Crystal record: Sc4Ru2LiCu (P4/nmm)

Sc4Ru2LiCu was built from Sc2IrCu (Fm-3m) by replacing Ir by Ru, then making a 2 + 2 superlattice of Cu and Li (001) planes.

r2SCAN: meta-GGA DFT, gave the structure
HSE06: hybrid DFT, relaxed for itself
PBEsol: plane-wave DFT, relaxed for itself
PET-OMat-S: machine-learned potential, relaxed for itself

Computing times, on virtual CPUs of a shared AMD EPYC server
Method | k-points | One run
r2SCAN | 7×7×3 | 95 s on 1 CPU
PBEsol | 7×7×3 | 66 s on 1 CPU
r2SCAN+SOC | 7×7×3 | 1.8 min on 2 CPUs
HSE06 | 7×7×3 | 2.6 min on 8 CPUs
PET-OMat-S | n/a | under 1 s on 1 CPU
One run is the wall time to compute the 16-atom cell from scratch, at fixed geometry with those k-points, plus any analysis of its bands, orbitals and charges, which differs between methods.

HSE06 tends to make a metal's bands too wide and its moments too large, so a GGA is often nearer to measurement. The density of states is a broadened average over interpolated bands, and can be 20% or more from the value at the Fermi level itself.

The crystal is tetragonal, P4/nmm (No. 129, origin choice 1), with a = 4.570 Å, c = 12.945 Å. Its sites are Sc 2a (0, 0, 0), 2b (0, 0, 1/2), 4f (0, 0, 0.2540); Li 2c (1/2, 0, 0.1267); Cu 2c (0, 1/2, 0.3770); Ru 2c (0, 1/2, 0.1265), 2c (1/2, 0, 0.3767).

At 0 K, PBEsol finds no imaginary vibration at the zone centre.

Property | Method and value
Formation energy (eV/atom) | r2SCAN gives −0.428, HSE06 gives −0.480, PBEsol gives −0.384, PET-OMat-S gives −0.396
Volume per atom (Å³) | r2SCAN gives 16.90, HSE06 gives 16.92, PBEsol gives 16.44, PET-OMat-S gives 17.14
Bulk modulus (GPa) | PBEsol gives 110, PET-OMat-S gives 98
Density of states within 0.4 eV of E_F (states/eV per atom) | r2SCAN gives 0.57, HSE06 gives 0.50, PBEsol gives 0.58
Shear modulus (GPa) | PBEsol gives 40, PET-OMat-S gives 39
Debye temperature from elasticity (K) | PBEsol gives 348, PET-OMat-S gives 343

It has no band gap in r2SCAN. It has none in HSE06 either.